Relaxed structures: TiReS4

In TiReS4 at 2 GPa, every S atom was replaced by Se or Te. Each began in the structure of TiReS4, and the atoms and the lattice relaxed at 2 GPa within its symmetry.

TiReS4 (P-6m2), at 2 GPa, relaxed in rev-vdW-DF2 (VASP):
{"group": "P-6m2", "cell": {"a": 3.254, "c": 11.472}, "sites": [["Re", "1d", "1/3", "2/3", 0.5], ["S", "2h", "1/3", "2/3", 0.1321], ["S", "2i", "2/3", "1/3", 0.37], ["Ti", "1e", "2/3", "1/3", 0]]}

TiReSe4 (P-6m2), at 2 GPa, relaxed in rev-vdW-DF2 (VASP):
{"group": "P-6m2", "cell": {"a": 3.393, "c": 12.129}, "sites": [["Re", "1d", "1/3", "2/3", 0.5], ["Se", "2h", "1/3", "2/3", 0.1339], ["Se", "2i", "2/3", "1/3", 0.3685], ["Ti", "1e", "2/3", "1/3", 0]]}

TiReTe4 (P-6m2), at 2 GPa, spin-polarized, relaxed in rev-vdW-DF2 (VASP):
{"group": "P-6m2", "cell": {"a": 3.638, "c": 13.117}, "sites": [["Re", "1d", "1/3", "2/3", 0.5], ["Te", "2h", "1/3", "2/3", 0.136], ["Te", "2i", "2/3", "1/3", 0.3704], ["Ti", "1e", "2/3", "1/3", 0]]}
